Relaxed structures: ScInN2

In ScInN2, one N atom in 12 (site 4 of 4) was replaced by C, O or S. All runs used one cell of 24 atoms, in which the atoms and the lattice relaxed.

C substituting for N (site 4 of 4) in ScInN2 (P2/m), 1 in 12, relaxed in PBEsol (Quantum ESPRESSO):
{"group": "C2/m", "cell": {"a": 11.059, "b": 6.509, "c": 9.699, "beta": 124.55}, "sites": [["C", "2c", 0, 0, 0.5], ["In", "4g", 0, 0.2489, 0], ["In", "4i", 0.2457, 0, 0.6677], ["In", "4i", 0.2485, 0.5, 0.6671], ["N", "2d", 0, 0.5, 0.5], ["N", "4f", 0.25, 0.25, 0.5], ["N", "4i", 0.002, 0.5, 0.8292], ["N", "4i", 0.0036, 0, 0.8291], ["N", "8j", 0.2471, 0.2524, 0.8402], ["Sc", "4i", 0.2497, 0, 0.9995], ["Sc", "8j", 0.0012, 0.252, 0.3319]]}

O substituting for N (site 4 of 4) in ScInN2 (P2/m), 1 in 12, relaxed in PBEsol (Quantum ESPRESSO):
{"group": "C2/m", "cell": {"a": 11.172, "b": 6.464, "c": 9.618, "beta": 124.62}, "sites": [["In", "4g", 0, 0.2486, 0], ["In", "4i", 0.2427, 0.5, 0.3274], ["In", "4i", 0.2495, 0.5, 0.6677], ["N", "2d", 0, 0.5, 0.5], ["N", "4f", 0.25, 0.25, 0.5], ["N", "4i", 0.0048, 0, 0.8306], ["N", "4i", 0.0062, 0.5, 0.8307], ["N", "8j", 0.2437, 0.2474, 0.8339], ["O", "2c", 0, 0, 0.5], ["Sc", "4i", 0.2474, 0, 0.9978], ["Sc", "8j", 0.0011, 0.2545, 0.6671]]}

S substituting for N (site 4 of 4) in ScInN2 (P2/m), 1 in 12, relaxed in PBEsol (Quantum ESPRESSO):
{"group": "C2/m", "cell": {"a": 11.292, "b": 6.577, "c": 9.77, "beta": 124.71}, "sites": [["In", "4g", 0, 0.2424, 0], ["In", "4i", 0.2322, 0.5, 0.3177], ["In", "4i", 0.2483, 0.5, 0.6645], ["N", "2d", 0, 0.5, 0.5], ["N", "4f", 0.25, 0.25, 0.5], ["N", "4i", 0.0043, 0, 0.8321], ["N", "4i", 0.0094, 0.5, 0.8384], ["N", "8j", 0.2455, 0.2504, 0.8369], ["S", "2c", 0, 0, 0.5], ["Sc", "4i", 0.2429, 0, 0.9926], ["Sc", "8j", 0.002, 0.2671, 0.6763]]}
